Relaxed structures: Ca2Rh3Zn

One point defect at a time was put into Ca2Rh3Zn: Ca vacancy; Zn vacancy; Rh-on-Zn antisite. The perfect cell has 24 atoms. Its lattice was held, and the atoms relaxed.

Ca2Rh3Zn (R-3m), relaxed in r2SCAN+D3(BJ)-ATM:
{"group": "R-3m", "cell": {"a": 5.415, "c": 12.36}, "sites": [["Ca", "6c", 0, 0, 0.3747], ["Rh", "9d", 0, 0.5, 0.5], ["Zn", "3a", 0, 0, 0]]}

A neutral Ca vacancy in Ca2Rh3Zn (R-3m), 24-atom cell, relaxed in r2SCAN:
{"group": "R3m", "cell": {"a": 10.862, "c": 12.422}, "sites": [["Ca", "3a", 0, 0, 0.576], ["Ca", "9b", 0.0014, 0.5007, 0.3752], ["Ca", "9b", 0.1801, 0.3603, 0.9683], ["Rh", "9b", 0.0827, 0.1654, 0.1651], ["Rh", "9b", 0.1637, 0.0818, 0.8312], ["Rh", "18c", 0.0018, 0.2618, 0.5041], ["Zn", "3a", 0, 0, 0.9984], ["Zn", "9b", 0.1673, 0.3345, 0.3353]]}

A neutral Ca vacancy in Ca2Rh3Zn (R-3m), 24-atom cell, relaxed in PBEsol:
{"group": "R3m", "cell": {"a": 10.762, "c": 12.402}, "sites": [["Ca", "3a", 0, 0, 0.5827], ["Ca", "9b", 0.001, 0.5005, 0.3758], ["Ca", "9b", 0.1791, 0.3581, 0.9665], ["Rh", "9b", 0.0828, 0.1655, 0.1646], ["Rh", "9b", 0.1642, 0.0821, 0.8313], ["Rh", "18c", 0.0013, 0.2599, 0.5039], ["Zn", "3a", 0, 0, 0.998], ["Zn", "9b", 0.0005, 0.5002, 0.002]]}

A neutral Ca vacancy in Ca2Rh3Zn (R-3m), 24-atom cell, relaxed in r2SCAN+D3(BJ)-ATM:
{"group": "R3m", "cell": {"a": 10.83, "c": 12.36}, "sites": [["Ca", "3a", 0, 0, 0.5768], ["Ca", "9b", 0.0013, 0.5007, 0.3751], ["Ca", "9b", 0.1798, 0.3595, 0.9681], ["Rh", "9b", 0.0827, 0.1653, 0.1653], ["Rh", "9b", 0.1638, 0.0819, 0.8311], ["Rh", "18c", 0.0016, 0.2616, 0.504], ["Zn", "3a", 0, 0, 0.9984], ["Zn", "9b", 0.167, 0.3339, 0.3354]]}

A neutral Zn vacancy in Ca2Rh3Zn (R-3m), 24-atom cell, relaxed in r2SCAN:
{"group": "R-3m", "cell": {"a": 10.862, "c": 12.422}, "sites": [["Ca", "6c", 0, 0, 0.3766], ["Ca", "18h", 0.0047, 0.5024, 0.626], ["Rh", "18g", 0, 0.2516, 0.5], ["Rh", "18h", 0.0814, 0.1628, 0.1722], ["Zn", "9e", 0, 0.5, 0]]}

A neutral Zn vacancy in Ca2Rh3Zn (R-3m), 24-atom cell, relaxed in PBEsol:
{"group": "R-3m", "cell": {"a": 10.762, "c": 12.402}, "sites": [["Ca", "6c", 0, 0, 0.377], ["Ca", "18h", 0.0049, 0.5025, 0.6252], ["Rh", "18g", 0, 0.2516, 0.5], ["Rh", "18h", 0.0815, 0.163, 0.1719], ["Zn", "9e", 0, 0.5, 0]]}

A neutral Zn vacancy in Ca2Rh3Zn (R-3m), 24-atom cell, relaxed in r2SCAN+D3(BJ)-ATM:
{"group": "R-3m", "cell": {"a": 10.83, "c": 12.36}, "sites": [["Ca", "6c", 0, 0, 0.3764], ["Ca", "18h", 0.0049, 0.5024, 0.626], ["Rh", "18g", 0, 0.2513, 0.5], ["Rh", "18h", 0.0813, 0.1627, 0.1717], ["Zn", "9e", 0, 0.5, 0]]}

A neutral Rh-on-Zn antisite in Ca2Rh3Zn (R-3m), 24-atom cell, relaxed in r2SCAN:
{"group": "R-3m", "cell": {"a": 10.862, "c": 12.422}, "sites": [["Ca", "6c", 0, 0, 0.3746], ["Ca", "18h", 0.0018, 0.5009, 0.6254], ["Rh", "3a", 0, 0, 0], ["Rh", "18g", 0, 0.253, 0.5], ["Rh", "18h", 0.0845, 0.169, 0.1658], ["Zn", "9e", 0, 0.5, 0]]}

A neutral Rh-on-Zn antisite in Ca2Rh3Zn (R-3m), 24-atom cell, relaxed in PBEsol:
{"group": "R-3m", "cell": {"a": 10.762, "c": 12.402}, "sites": [["Ca", "6c", 0, 0, 0.375], ["Ca", "18h", 0.0018, 0.5009, 0.6248], ["Rh", "3a", 0, 0, 0], ["Rh", "18g", 0, 0.2527, 0.5], ["Rh", "18h", 0.0845, 0.169, 0.1654], ["Zn", "9e", 0, 0.5, 0]]}

A neutral Rh-on-Zn antisite in Ca2Rh3Zn (R-3m), 24-atom cell, relaxed in r2SCAN+D3(BJ)-ATM:
{"group": "R-3m", "cell": {"a": 10.83, "c": 12.36}, "sites": [["Ca", "6c", 0, 0, 0.3747], ["Ca", "18h", 0.0017, 0.5008, 0.6254], ["Rh", "3a", 0, 0, 0], ["Rh", "18g", 0, 0.2529, 0.5], ["Rh", "18h", 0.0845, 0.1691, 0.1658], ["Zn", "9e", 0, 0.5, 0]]}
